Crystal record: Be2Cd2HgSe5 (R3m)

Be2Cd2HgSe5 was built from Be2Cd2HgTe5 (R3m; itself made from CdTe by substitution) by replacing Te by Se.

Method
Our DFT code relaxed the cell in PBEsol, with our DFT code's soft PAW datasets, plane waves to 420 eV, Gaussian smearing of 0.02 eV. That geometry also served for the hybrid HSE06 (our DFT code). A copy was also relaxed with the machine-learned potential PET-OMat-S+D3(BJ).

Computing times, on virtual CPUs of a shared AMD EPYC server
Method | k-points | One run
PBEsol (our DFT code) | 8×8×8 | 1.8 min on 1 CPU
r2SCAN (our DFT code) | 8×8×8 | 1.8 min on 2 CPUs
HSE06 (our DFT code) | 5×5×5 | 55 s on 6 CPUs
PET-OMat-S+D3(BJ) | n/a | under 1 s on 1 CPU
One run is the wall time to compute the 10-atom cell from scratch, at fixed geometry with those k-points, plus any analysis of its bands, orbitals and charges, which differs between methods.

Spin-orbit coupling is left out of the properties listed below, though the crystal holds Hg.

Properties
Property | PBEsol | HSE06 | PET-OMat-S+D3(BJ)
Band gap (eV) | 0.26 | 1.19 | n/a
Formation energy (eV/atom) | −0.473 | n/a | −0.434
Volume per atom (Å³) | 23.53 | n/a | 23.71
Bulk modulus (GPa) | 57 | n/a | 55

The PBEsol gap is so narrow that the bands may be crossed or inverted. r2SCAN in our DFT code disagrees on the formation energy, giving −0.608 eV/atom.

Stability
At 0 K, PBEsol finds a vibration that is very soft or unstable, though PBEsol in the program VASP finds no imaginary vibration at the zone centre.

Structure
data_Be2Cd2HgSe5
_symmetry_space_group_name_H-M 'R3m'
_symmetry_Int_Tables_number 160
_cell_length_a 4.006
_cell_length_b 4.006
_cell_length_c 50.776
_cell_angle_alpha 90
_cell_angle_beta 90
_cell_angle_gamma 120
loop_
_atom_site_label
_atom_site_fract_x
_atom_site_fract_y
_atom_site_fract_z
Be1 0 0 0.4057
Be2 0 0 0.7951
Cd1 0 0 0.0087
Cd2 0 0 0.1938
Se1 0 0 0.06
Se2 0 0 0.4492
Se3 0 0 0.8381
Se4 0 0 0.2447
Se5 0 0 0.6527
Hg1 0 0 0.602